Relaxed structures from a DFT study of Re on Hf's site in HfO2 (P21/c)

They can include metastable forms and reference structures, such as a clean host or a free molecule. Learned potentials proposed many of the starting structures, and made any amorphous part.

A periodic cell (Hf23O48Re, charge +3), relaxed in r2SCAN:
72
Lattice="5.9776 -5.1817 -5.2301 5.9776 5.1817 -5.2301 3.3847 0 10.4407" pbc="T T T"
O 8.518 0.89 -7.053
Hf 10.163 -0.272 -6.733
Hf 7.346 2.341 -6.338
O 9 -1.759 -5.978
O 10.829 1.28 -5.392
O 6.216 -1.253 -5.127
O 11.327 -1.257 -5.122
O 6.306 4.082 -4.948
O 8.049 1.735 -4.414
O 7.962 -3.585 -4.341
Hf 9.787 2.752 -4.19
Hf 9.838 -2.36 -4.111
Hf 6.875 0.208 -3.696
Hf 12.006 0.219 -3.732
O 8.576 -0.921 -3.427
O 5.414 -3.926 -2.857
O 10.426 1.312 -2.769
O 5.31 1.352 -2.71
O 5.751 -1.363 -2.51
O 10.933 -1.349 -2.521
O 5.848 3.917 -2.512
O 7.538 -4.383 -1.898
O 7.621 0.848 -1.817
O 2.485 0.893 -1.773
O 12.733 0.892 -1.849
Hf 14.413 -0.194 -1.581
Hf 4.205 -0.194 -1.52
Hf 9.347 -0.218 -1.548
Hf 6.443 -2.749 -1.079
Hf 6.475 2.364 -1.087
O 8.174 -1.751 -0.84
O 3.039 -1.702 -0.78
O 8.17 3.465 -0.837
O 4.854 1.258 -0.094
O 9.99 1.261 -0.145
O 5.374 -1.265 0.107
O 10.475 -1.254 0.09
O 7.202 -3.485 0.744
O 7.181 1.724 0.79
O 12.312 1.706 0.766
Hf 8.897 -2.363 1.069
Hf 8.907 2.792 1.081
Re 0.901 0.24 1.522
Hf 6.006 0.221 1.518
Hf 11.129 0.21 1.489
O 7.708 -0.878 1.798
O 12.833 -0.904 1.844
O 2.422 -0.796 1.755
O 7.735 4.312 1.79
O 9.529 -3.825 2.5
O 4.389 1.321 2.507
O 9.575 1.321 2.471
O 4.795 -1.333 2.693
O 10.042 -1.325 2.704
O 10.026 3.848 2.776
O 6.734 0.877 3.404
Hf 8.463 -0.187 3.673
Hf 3.383 -0.2 3.755
Hf 5.559 -2.808 4.119
Hf 10.651 -2.766 4.073
Hf 5.598 2.385 4.15
O 7.286 -1.711 4.4
O 7.37 3.457 4.444
O 9.177 -3.954 5.146
O 4.015 1.253 5.113
O 9.14 1.299 5.098
O 4.495 -1.252 5.351
O 6.312 1.734 6.047
Hf 7.991 -2.325 6.265
Hf 8.014 2.783 6.331
Hf 5.132 0.219 6.773
O 6.841 -0.853 7.034

A periodic cell (Hf23O48Re, charge +1, atomic moments summing to 1.9 μB), relaxed in r2SCAN:
72
Lattice="5.9776 -5.1817 -5.2301 5.9776 5.1817 -5.2301 3.3847 0 10.4407" pbc="T T T"
O 8.489 0.876 -7.037
Hf 10.182 -0.226 -6.749
Hf 7.303 -2.811 -6.31
Hf 7.315 2.373 -6.319
O 9.012 -1.742 -6.02
O 10.833 1.272 -5.362
O 6.214 -1.261 -5.108
O 11.323 -1.256 -5.127
O 6.268 3.974 -5.076
O 8.019 -3.505 -4.405
O 8.046 1.72 -4.424
Hf 9.75 2.799 -4.163
Hf 9.762 -2.385 -4.132
Hf 6.871 0.219 -3.7
Hf 11.989 0.211 -3.716
O 8.582 -0.879 -3.426
O 5.329 -3.875 -2.757
O 10.424 1.331 -2.751
O 5.306 1.366 -2.722
O 5.771 -1.334 -2.498
O 10.905 -1.344 -2.511
O 5.841 3.904 -2.531
O 7.587 -4.309 -1.912
O 2.5 0.878 -1.806
O 7.617 0.871 -1.814
O 12.739 0.875 -1.827
Hf 4.212 -0.2 -1.523
Hf 9.335 -0.217 -1.541
Hf 14.446 -0.221 -1.549
Hf 6.429 -2.778 -1.087
Hf 6.454 2.38 -1.09
O 3.053 -1.722 -0.81
O 8.159 -1.729 -0.82
O 8.158 3.484 -0.824
O 4.874 1.258 -0.114
O 9.985 1.257 -0.136
O 5.362 -1.259 0.115
O 10.469 -1.259 0.104
O 7.199 -3.493 0.756
O 7.189 1.721 0.788
O 12.295 1.719 0.788
Hf 8.899 -2.373 1.078
Hf 8.909 2.808 1.074
Hf 6.013 0.222 1.515
Hf 11.121 0.212 1.512
Re 0.876 0.221 1.555
O 7.713 -0.885 1.801
O 12.836 -0.882 1.816
O 2.515 -0.833 1.763
O 7.725 4.301 1.804
O 9.538 -3.842 2.512
O 4.428 1.329 2.496
O 9.556 1.331 2.48
O 4.854 -1.331 2.709
O 10.039 -1.335 2.721
O 10.037 3.845 2.725
O 6.745 0.865 3.408
Hf 3.367 -0.205 3.7
Hf 8.471 -0.213 3.687
Hf 5.571 -2.812 4.128
Hf 5.585 2.375 4.138
O 7.303 -1.736 4.406
O 7.323 3.453 4.416
O 3.998 1.252 5.102
O 9.124 1.27 5.096
O 9.159 -3.981 5.188
O 4.498 -1.25 5.332
O 6.317 1.732 6.027
Hf 8.02 -2.357 6.302
Hf 8.042 2.821 6.305
Hf 5.144 0.224 6.75
O 6.857 -0.859 7.021

A periodic cell (Hf23O48Re, charge -1), relaxed in r2SCAN:
72
Lattice="5.9776 -5.1817 -5.2301 5.9776 5.1817 -5.2301 3.3847 0 10.4407" pbc="T T T"
O 8.46 0.837 -7.022
Hf 10.218 -0.213 -6.771
Hf 7.334 -2.849 -6.291
Hf 7.305 2.381 -6.328
O 9.03 -1.735 -6.05
O 10.849 1.254 -5.331
O 6.256 3.889 -5.181
O 6.232 -1.264 -5.116
O 11.346 -1.257 -5.129
O 8.069 -3.443 -4.45
O 8.043 1.726 -4.431
Hf 9.737 -2.392 -4.162
Hf 9.745 2.828 -4.155
Re 6.802 -4.955 -3.676
Hf 6.877 0.218 -3.72
Hf 11.983 0.213 -3.714
O 8.609 -0.846 -3.436
O 5.314 1.333 -2.75
O 5.195 -3.845 -2.675
O 10.426 1.345 -2.74
O 5.811 -1.337 -2.511
O 10.911 -1.328 -2.501
O 5.799 3.824 -2.513
O 7.599 -4.285 -1.879
O 2.526 0.855 -1.839
O 7.624 0.873 -1.823
O 12.748 0.881 -1.836
Hf 14.475 -0.221 -1.551
Hf 4.233 -0.225 -1.546
Hf 9.337 -0.218 -1.543
Hf 6.432 -2.814 -1.105
Hf 6.444 2.377 -1.11
O 3.075 -1.749 -0.839
O 8.163 -1.72 -0.818
O 8.158 3.48 -0.825
O 4.893 1.251 -0.141
O 9.987 1.257 -0.14
O 5.372 -1.258 0.103
O 10.472 -1.259 0.108
O 7.207 -3.49 0.767
O 7.201 1.714 0.781
O 12.289 1.721 0.79
Hf 8.91 -2.382 1.071
Hf 8.915 2.816 1.055
Hf 6.018 0.222 1.503
Hf 11.129 0.211 1.522
O 2.59 -0.852 1.765
O 7.72 -0.889 1.793
O 12.822 -0.885 1.804
O 7.726 4.295 1.799
O 9.568 -3.865 2.477
O 4.456 1.338 2.478
O 9.548 1.335 2.47
O 4.909 -1.324 2.709
O 10.032 -1.349 2.716
O 10.057 3.84 2.677
O 6.764 0.873 3.394
Hf 3.343 -0.203 3.643
Hf 8.481 -0.234 3.687
Hf 5.585 -2.809 4.128
Hf 5.594 2.376 4.128
O 7.301 -1.728 4.402
O 7.291 3.489 4.412
O 9.092 -3.934 5.111
O 9.124 1.244 5.081
O 4.011 1.257 5.08
O 4.504 -1.251 5.309
O 6.342 1.727 6.003
Hf 8.077 -2.414 6.301
Hf 8.085 2.863 6.289
Hf 5.178 0.216 6.715
O 6.887 -0.878 6.998

A periodic cell (Hf23O48Re, charge -1, atomic moments summing to 1.9 μB), relaxed in r2SCAN:
72
Lattice="5.9776 -5.1817 -5.2301 5.9776 5.1817 -5.2301 3.3847 0 10.4407" pbc="T T T"
O 8.453 0.85 -7.02
Hf 10.202 -0.217 -6.768
Hf 7.296 -2.847 -6.318
Hf 7.305 2.398 -6.319
O 9.014 -1.742 -6.04
O 10.851 1.243 -5.348
O 11.328 -1.271 -5.126
O 6.231 -1.227 -5.123
O 6.231 3.989 -5.138
O 8.032 -3.504 -4.446
O 8.037 1.742 -4.423
Hf 9.714 -2.407 -4.17
Hf 9.778 2.803 -4.157
Hf 6.875 0.226 -3.721
Hf 11.98 0.203 -3.726
O 8.593 -0.863 -3.439
O 5.309 1.335 -2.75
O 5.212 -3.854 -2.7
O 10.411 1.328 -2.746
O 5.807 -1.339 -2.518
O 10.902 -1.34 -2.511
O 5.805 3.806 -2.484
O 7.631 -4.312 -1.776
O 2.514 0.855 -1.839
O 7.618 0.856 -1.815
O 12.716 0.867 -1.847
Hf 4.223 -0.228 -1.553
Hf 14.469 -0.181 -1.552
Hf 9.34 -0.222 -1.546
Hf 6.426 -2.807 -1.114
Hf 6.444 2.358 -1.095
O 3.072 -1.742 -0.829
O 8.169 -1.735 -0.834
O 8.166 3.458 -0.824
O 4.886 1.236 -0.138
O 9.985 1.253 -0.135
O 5.386 -1.268 0.091
O 10.476 -1.255 0.102
O 7.183 -3.464 0.786
O 7.194 1.716 0.793
O 12.293 1.716 0.788
Hf 8.904 -2.383 1.058
Hf 8.905 2.816 1.069
Hf 6.013 0.213 1.504
Hf 11.122 0.216 1.52
Re 0.937 0.145 1.704
O 2.693 -0.887 1.797
O 7.734 -0.873 1.785
O 12.831 -0.881 1.802
O 7.725 4.309 1.784
O 9.583 -3.869 2.416
O 4.448 1.324 2.475
O 9.551 1.338 2.472
O 4.969 -1.344 2.717
O 10.027 -1.348 2.712
O 10.05 3.846 2.695
O 6.766 0.887 3.386
Hf 3.398 -0.236 3.68
Hf 8.474 -0.219 3.685
Hf 5.593 -2.818 4.129
Hf 5.598 2.383 4.117
O 7.264 -1.679 4.41
O 7.303 3.489 4.403
O 8.995 -3.787 4.926
O 4.035 1.256 5.068
O 9.121 1.282 5.079
O 4.497 -1.257 5.317
O 6.348 1.731 5.998
Hf 8.084 -2.418 6.276
Hf 8.071 2.856 6.28
Hf 5.185 0.217 6.71
O 6.885 -0.883 7.002

A periodic cell (Hf23O48Re, charge -3), relaxed in r2SCAN:
72
Lattice="5.9776 -5.1817 -5.2301 5.9776 5.1817 -5.2301 3.3847 0 10.4407" pbc="T T T"
O 8.451 0.812 -6.993
Hf 10.251 -0.207 -6.743
Hf 7.314 -2.864 -6.319
Hf 7.299 2.415 -6.308
O 9.038 -1.758 -6.063
O 10.792 1.261 -5.277
O 6.173 3.865 -5.246
O 6.26 -1.255 -5.13
O 11.322 -1.28 -5.112
O 8.045 -3.454 -4.462
O 8.013 1.79 -4.379
Hf 9.731 -2.389 -4.162
Hf 9.779 2.843 -4.144
Hf 12.018 0.25 -3.756
Hf 6.875 0.216 -3.716
O 8.618 -0.825 -3.46
Re 7.089 -4.714 -3.108
O 5.323 1.372 -2.75
O 10.396 1.343 -2.713
O 5.149 -3.804 -2.623
O 5.822 -1.304 -2.538
O 10.906 -1.326 -2.513
O 5.854 3.86 -2.489
O 2.524 0.838 -1.847
O 7.591 0.793 -1.78
O 12.697 0.833 -1.816
Hf 4.24 -0.235 -1.561
Hf 9.363 -0.214 -1.543
Hf 14.471 -0.205 -1.545
Hf 6.457 -2.821 -1.081
Hf 6.465 2.376 -1.104
O 7.223 -4.675 -1.024
O 3.088 -1.766 -0.868
O 8.23 -1.807 -0.864
O 8.277 3.303 -0.917
O 4.896 1.245 -0.148
O 10.005 1.234 -0.116
O 5.383 -1.241 0.065
O 10.496 -1.245 0.109
O 12.317 1.718 0.794
O 7.178 1.765 0.808
O 7.106 -3.262 0.993
Hf 8.939 2.817 1.038
Hf 8.918 -2.38 1.081
Hf 6.005 0.216 1.512
Hf 11.159 0.225 1.53
O 2.738 -0.751 1.648
O 7.795 -0.775 1.737
O 7.766 4.349 1.733
O 12.866 -0.871 1.8
O 9.592 -3.873 2.427
O 4.477 1.355 2.472
O 9.574 1.357 2.477
O 10.039 -1.359 2.71
O 4.981 -1.328 2.695
O 10.068 3.854 2.674
O 6.775 0.877 3.399
Hf 3.138 -0.129 3.561
Hf 8.485 -0.222 3.675
Hf 5.575 -2.782 4.115
Hf 5.575 2.366 4.121
O 7.305 -1.711 4.372
O 7.252 3.488 4.386
O 9.027 -3.833 4.951
O 9.122 1.226 5.086
O 4.004 1.265 5.074
O 4.556 -1.299 5.36
O 6.35 1.728 5.994
Hf 8.128 -2.441 6.284
Hf 8.102 2.875 6.263
Hf 5.185 0.194 6.683
O 6.917 -0.874 6.973

A periodic cell (Hf23O48Re, charge -2, atomic moments summing to 1 μB), relaxed in r2SCAN:
72
Lattice="5.9776 -5.1817 -5.2301 5.9776 5.1817 -5.2301 3.3847 0 10.4407" pbc="T T T"
O 8.452 0.839 -7.002
Hf 10.192 -0.244 -6.729
Hf 7.278 -2.884 -6.305
Hf 7.289 2.397 -6.291
O 8.996 -1.76 -5.992
O 10.834 1.218 -5.335
O 11.294 -1.304 -5.075
O 6.216 -1.234 -5.112
O 6.192 3.962 -5.083
O 7.966 -3.533 -4.432
O 8.043 1.714 -4.425
Hf 9.797 2.77 -4.164
Hf 9.662 -2.439 -4.101
Hf 6.856 0.226 -3.703
Hf 11.968 0.179 -3.702
O 8.558 -0.88 -3.395
O 5.208 -3.853 -2.737
O 5.288 1.321 -2.733
O 10.404 1.321 -2.739
O 10.853 -1.355 -2.468
O 5.8 -1.34 -2.515
O 5.776 3.784 -2.454
O 8.031 -3.702 -1.984
O 12.707 0.893 -1.853
O 2.503 0.841 -1.832
O 7.62 0.909 -1.837
Hf 4.21 -0.255 -1.543
Hf 9.31 -0.219 -1.506
Hf 14.451 -0.193 -1.504
Hf 6.453 -2.854 -1.144
Hf 6.409 2.335 -1.057
O 3.066 -1.775 -0.842
O 8.099 3.493 -0.768
O 8.082 -1.565 -0.684
O 4.859 1.208 -0.126
O 9.966 1.253 -0.124
O 5.369 -1.297 0.101
O 10.468 -1.265 0.134
O 7.221 -3.576 0.706
O 7.208 1.657 0.782
O 12.276 1.697 0.792
Hf 8.904 -2.392 1.063
Hf 8.894 2.814 1.089
Hf 6.015 0.172 1.517
Hf 11.12 0.206 1.54
O 2.687 -0.917 1.717
O 12.812 -0.908 1.846
O 7.681 4.254 1.849
O 7.696 -0.96 1.875
Re 1.013 0.184 1.968
O 9.57 -3.897 2.42
O 4.525 1.307 2.447
O 9.552 1.32 2.488
O 10.023 -1.37 2.73
O 4.936 -1.34 2.726
O 10.023 3.837 2.732
O 6.805 0.9 3.386
Hf 3.213 -0.185 3.583
Hf 8.472 -0.244 3.709
Hf 5.551 -2.794 4.141
Hf 5.587 2.343 4.125
O 7.255 3.508 4.448
O 7.221 -1.657 4.453
O 8.95 -3.763 4.902
O 4.041 1.257 5.073
O 9.112 1.269 5.102
O 4.46 -1.282 5.354
O 6.351 1.693 6.001
Hf 8.063 -2.42 6.278
Hf 8.061 2.85 6.295
Hf 5.159 0.199 6.701
O 6.858 -0.906 7.022

A periodic cell (Hf23O48Re, atomic moments summing to 2.9 μB), relaxed in r2SCAN:
72
Lattice="5.9776 -5.1817 -5.2301 5.9776 5.1817 -5.2301 3.3847 0 10.4407" pbc="T T T"
O 8.472 0.87 -7.017
Hf 10.172 -0.231 -6.743
Hf 7.269 -2.839 -6.316
Hf 7.308 2.398 -6.31
O 9 -1.748 -6.009
O 10.845 1.253 -5.365
O 11.311 -1.274 -5.116
O 6.22 -1.221 -5.112
O 6.234 4.029 -5.081
O 7.974 -3.531 -4.395
O 8.041 1.738 -4.413
Hf 9.785 2.781 -4.158
Hf 9.717 -2.409 -4.138
Hf 6.867 0.227 -3.701
Hf 11.984 0.198 -3.719
O 8.578 -0.877 -3.424
O 5.324 -3.892 -2.759
O 10.407 1.32 -2.749
O 5.306 1.356 -2.725
O 5.791 -1.345 -2.503
O 10.894 -1.35 -2.511
O 5.837 3.852 -2.487
O 7.653 -4.304 -1.796
O 2.504 0.864 -1.811
O 7.614 0.86 -1.803
O 12.706 0.863 -1.839
Hf 4.215 -0.219 -1.536
Hf 9.337 -0.218 -1.537
Hf 14.455 -0.173 -1.541
Hf 6.436 -2.79 -1.096
Hf 6.45 2.36 -1.071
O 3.062 -1.733 -0.809
O 8.165 -1.731 -0.82
O 8.165 3.467 -0.814
O 4.871 1.241 -0.112
O 9.982 1.255 -0.126
O 5.377 -1.269 0.106
O 10.474 -1.254 0.108
O 7.182 -3.471 0.784
O 7.19 1.716 0.803
O 12.293 1.715 0.799
Hf 8.901 -2.377 1.073
Hf 8.904 2.812 1.087
Hf 6.011 0.212 1.517
Hf 11.116 0.216 1.522
Re 0.971 0.121 1.718
O 2.655 -0.883 1.803
O 7.726 -0.876 1.801
O 12.833 -0.883 1.827
O 7.722 4.308 1.795
O 9.573 -3.86 2.435
O 4.435 1.315 2.491
O 9.557 1.337 2.487
O 4.934 -1.349 2.725
O 10.028 -1.344 2.722
O 10.039 3.849 2.724
O 6.758 0.887 3.398
Hf 3.415 -0.232 3.723
Hf 8.468 -0.213 3.695
Hf 5.587 -2.821 4.139
Hf 5.596 2.385 4.129
O 7.255 -1.677 4.42
O 7.313 3.482 4.416
O 8.982 -3.781 4.936
O 4.031 1.255 5.088
O 9.12 1.294 5.096
O 4.497 -1.258 5.341
O 6.34 1.734 6.016
Hf 8.063 -2.4 6.276
Hf 8.053 2.84 6.292
Hf 5.178 0.218 6.736
O 6.877 -0.874 7.021

A periodic cell (Hf23O48Re, charge +2, atomic moments summing to 1 μB), relaxed in r2SCAN:
72
Lattice="5.9776 -5.1817 -5.2301 5.9776 5.1817 -5.2301 3.3847 0 10.4407" pbc="T T T"
O 8.506 0.893 -7.053
Hf 10.171 -0.25 -6.744
Hf 7.278 -2.78 -6.355
Hf 7.329 2.362 -6.322
O 9.005 -1.749 -5.992
O 10.832 1.278 -5.379
O 6.214 -1.258 -5.12
O 11.325 -1.255 -5.118
O 6.314 4.016 -5.001
O 7.966 -3.547 -4.377
O 8.061 1.699 -4.43
Hf 9.761 2.771 -4.177
Hf 9.817 -2.363 -4.117
Hf 6.871 0.21 -3.7
Hf 12.004 0.218 -3.722
O 8.572 -0.92 -3.42
O 5.388 -3.906 -2.807
O 10.425 1.318 -2.76
O 5.31 1.354 -2.719
O 5.758 -1.354 -2.505
O 10.922 -1.347 -2.515
O 5.826 3.904 -2.511
O 7.563 -4.351 -1.907
O 2.491 0.888 -1.783
O 7.619 0.86 -1.818
O 12.741 0.885 -1.836
Hf 14.437 -0.208 -1.554
Hf 4.209 -0.198 -1.524
Hf 9.34 -0.219 -1.544
Hf 6.433 -2.763 -1.083
Hf 6.462 2.374 -1.093
O 3.049 -1.712 -0.793
O 8.166 -1.742 -0.831
O 8.164 3.474 -0.83
O 4.856 1.261 -0.104
O 9.986 1.26 -0.141
O 5.367 -1.261 0.11
O 10.471 -1.254 0.096
O 7.2 -3.486 0.75
O 7.179 1.726 0.789
O 12.304 1.712 0.771
Hf 8.896 -2.366 1.071
Hf 8.905 2.802 1.079
Hf 6.008 0.222 1.515
Hf 11.123 0.217 1.501
Re 0.91 0.255 1.535
O 7.709 -0.88 1.799
O 12.825 -0.894 1.831
O 2.445 -0.845 1.765
O 7.733 4.31 1.801
O 9.536 -3.83 2.501
O 4.406 1.325 2.499
O 9.562 1.33 2.476
O 4.82 -1.333 2.698
O 10.037 -1.326 2.71
O 10.031 3.849 2.752
O 6.738 0.872 3.406
Hf 3.376 -0.206 3.726
Hf 8.465 -0.194 3.68
Hf 5.565 -2.81 4.122
Hf 5.595 2.38 4.15
O 7.293 -1.72 4.405
O 7.351 3.458 4.434
O 4.007 1.253 5.104
O 9.132 1.287 5.098
O 9.168 -3.962 5.161
O 4.496 -1.25 5.341
O 6.32 1.734 6.039
Hf 8.004 -2.345 6.281
Hf 8.041 2.815 6.323
Hf 5.14 0.225 6.759
O 6.847 -0.858 7.029

A periodic cell (Hf23O48Re, charge -2, atomic moments summing to 1 μB), relaxed in r2SCAN:
72
Lattice="5.9776 -5.1817 -5.2301 5.9776 5.1817 -5.2301 3.3847 0 10.4407" pbc="T T T"
O 8.399 0.808 -6.999
Hf 10.204 -0.217 -6.778
Hf 7.297 -2.856 -6.297
Hf 7.28 2.399 -6.311
O 9.021 -1.765 -6.042
O 10.833 1.235 -5.336
O 6.175 3.935 -5.176
O 11.342 -1.266 -5.13
O 6.232 -1.24 -5.14
O 8.012 -3.437 -4.378
O 8.016 1.762 -4.414
Hf 9.717 -2.403 -4.163
Hf 9.75 2.83 -4.166
Hf 6.864 0.218 -3.726
Hf 11.968 0.212 -3.724
O 8.602 -0.832 -3.455
Re 6.86 -4.87 -3.301
O 5.296 1.341 -2.752
O 4.981 -3.791 -2.688
O 10.396 1.34 -2.743
O 5.815 -1.322 -2.548
O 10.883 -1.345 -2.513
O 5.804 3.808 -2.501
O 2.507 0.844 -1.828
O 12.708 0.848 -1.839
O 7.598 0.854 -1.819
O 7.815 -4.233 -1.628
Hf 4.229 -0.245 -1.561
Hf 9.317 -0.23 -1.543
Hf 14.473 -0.203 -1.548
Hf 6.412 -2.883 -1.189
Hf 6.43 2.361 -1.102
O 3.051 -1.75 -0.845
O 8.145 -1.718 -0.834
O 8.167 3.439 -0.841
O 4.874 1.238 -0.145
O 9.961 1.244 -0.139
O 5.356 -1.265 0.064
O 10.466 -1.263 0.1
O 7.154 -3.456 0.805
O 7.184 1.716 0.783
O 12.261 1.711 0.772
Hf 8.883 -2.398 1.04
Hf 8.898 2.81 1.058
Hf 6.012 0.2 1.481
Hf 11.112 0.207 1.523
O 7.742 -0.866 1.767
O 12.818 -0.892 1.794
O 2.676 -0.835 1.795
O 7.721 4.302 1.775
O 9.572 -3.881 2.422
O 4.471 1.32 2.465
O 9.529 1.335 2.466
O 5 -1.357 2.685
O 10.018 -1.374 2.707
O 10.049 3.836 2.675
O 6.764 0.87 3.38
Hf 3.419 -0.26 3.663
Hf 8.474 -0.234 3.673
Hf 5.582 -2.839 4.119
Hf 5.589 2.369 4.112
O 7.261 -1.698 4.386
O 7.266 3.484 4.387
O 9.003 -3.816 4.939
O 4.059 1.244 5.085
O 9.105 1.25 5.08
O 4.501 -1.27 5.305
O 6.354 1.717 5.993
Hf 8.076 -2.425 6.258
Hf 8.074 2.858 6.262
Hf 5.179 0.217 6.71
O 6.879 -0.884 6.992

A periodic cell (Hf23O48Re, charge -2, atomic moments summing to 1 μB), relaxed in r2SCAN:
72
Lattice="5.9776 -5.1817 -5.2301 5.9776 5.1817 -5.2301 3.3847 0 10.4407" pbc="T T T"
O 8.469 0.833 -7.004
Hf 10.222 -0.215 -6.74
Hf 7.296 -2.855 -6.319
Hf 7.298 2.424 -6.31
O 9.031 -1.755 -6.046
O 10.798 1.26 -5.3
O 6.181 3.877 -5.242
O 11.32 -1.276 -5.114
O 6.248 -1.246 -5.131
O 8.021 -3.451 -4.419
O 8.023 1.777 -4.386
Hf 9.746 -2.379 -4.152
Hf 9.785 2.812 -4.151
Hf 6.872 0.219 -3.714
Hf 12.018 0.24 -3.743
O 8.613 -0.833 -3.456
Re 7.086 -4.774 -3.177
O 5.243 -3.823 -2.673
O 10.396 1.333 -2.723
O 5.324 1.382 -2.743
O 5.815 -1.32 -2.538
O 10.905 -1.334 -2.518
O 5.868 3.885 -2.487
O 2.517 0.848 -1.829
O 7.587 0.792 -1.778
O 12.699 0.838 -1.817
Hf 4.236 -0.226 -1.559
Hf 9.357 -0.216 -1.542
Hf 14.475 -0.201 -1.543
O 7.277 -4.662 -1.1
Hf 6.453 -2.819 -1.078
Hf 6.464 2.374 -1.098
O 3.088 -1.754 -0.854
O 8.225 -1.818 -0.874
O 8.275 3.308 -0.914
O 4.881 1.241 -0.132
O 10.003 1.239 -0.119
O 5.382 -1.25 0.072
O 10.487 -1.244 0.107
O 12.307 1.73 0.797
O 7.176 1.767 0.807
O 7.108 -3.286 0.964
Hf 8.938 2.815 1.044
Hf 8.916 -2.377 1.079
Hf 6.012 0.217 1.51
Hf 11.152 0.223 1.526
O 2.707 -0.803 1.711
O 7.79 -0.784 1.738
O 7.763 4.348 1.736
O 12.865 -0.871 1.809
O 9.589 -3.861 2.431
O 4.458 1.342 2.48
O 9.577 1.355 2.478
O 10.042 -1.353 2.713
O 4.974 -1.336 2.695
O 10.069 3.857 2.669
O 6.771 0.88 3.394
Hf 3.21 -0.153 3.604
Hf 8.486 -0.212 3.675
Hf 5.573 -2.788 4.114
Hf 5.584 2.371 4.128
O 7.296 -1.702 4.375
O 7.257 3.496 4.391
O 9.025 -3.823 4.956
O 9.125 1.236 5.087
O 4.011 1.266 5.077
O 4.537 -1.273 5.339
O 6.352 1.733 5.998
Hf 8.095 -2.415 6.266
Hf 8.102 2.878 6.26
Hf 5.181 0.206 6.693
O 6.907 -0.863 6.979

A periodic cell (Hf23O48Re, charge -3), relaxed in r2SCAN:
72
Lattice="5.9776 -5.1817 -5.2301 5.9776 5.1817 -5.2301 3.3847 0 10.4407" pbc="T T T"
O 8.456 0.824 -7.006
Hf 10.287 -0.206 -6.762
Hf 7.335 -2.873 -6.323
Hf 7.307 2.404 -6.319
O 9.051 -1.755 -6.028
O 10.843 1.246 -5.304
O 6.189 3.927 -5.191
O 11.348 -1.295 -5.097
O 6.262 -1.233 -5.144
O 7.991 -3.488 -4.464
O 8.046 1.762 -4.431
Hf 9.783 2.841 -4.165
Hf 9.683 -2.431 -4.13
Hf 6.886 0.235 -3.73
Hf 11.986 0.214 -3.742
O 8.6 -0.847 -3.431
Re 6.946 -4.838 -3.115
O 5.318 1.337 -2.761
O 5.038 -3.788 -2.692
O 10.425 1.36 -2.749
O 5.852 -1.317 -2.547
O 10.881 -1.328 -2.49
O 5.852 3.789 -2.503
O 8.204 -3.626 -2.011
O 2.549 0.845 -1.863
O 7.648 0.92 -1.864
O 12.744 0.92 -1.899
Hf 4.257 -0.259 -1.564
Hf 14.487 -0.19 -1.552
Hf 9.341 -0.203 -1.528
Hf 6.508 -2.901 -1.226
Hf 6.442 2.352 -1.09
O 3.07 -1.745 -0.852
O 8.156 3.477 -0.793
O 8.115 -1.533 -0.698
O 4.899 1.224 -0.163
O 10.003 1.261 -0.143
O 5.375 -1.278 0.078
O 10.507 -1.256 0.116
O 7.285 -3.592 0.655
O 7.249 1.656 0.751
O 12.309 1.699 0.754
Hf 8.937 -2.383 1.029
Hf 8.928 2.82 1.059
Hf 6.05 0.18 1.483
Hf 11.167 0.214 1.531
O 2.686 -0.812 1.734
O 12.865 -0.893 1.814
O 7.709 4.26 1.815
O 7.718 -0.971 1.858
O 9.611 -3.893 2.391
O 4.602 1.332 2.412
O 9.575 1.328 2.46
O 10.054 -1.367 2.7
O 4.957 -1.316 2.709
O 10.066 3.843 2.677
O 6.851 0.908 3.362
Hf 3.252 -0.167 3.586
Hf 8.508 -0.245 3.683
Hf 5.581 -2.784 4.116
Hf 5.625 2.358 4.089
O 7.255 -1.649 4.429
O 7.257 3.537 4.415
O 8.988 -3.772 4.874
O 4.1 1.268 5.059
O 9.137 1.256 5.076
O 4.505 -1.271 5.327
O 6.4 1.702 5.969
Hf 8.119 -2.425 6.249
Hf 8.103 2.864 6.257
Hf 5.208 0.208 6.678
O 6.904 -0.904 6.998
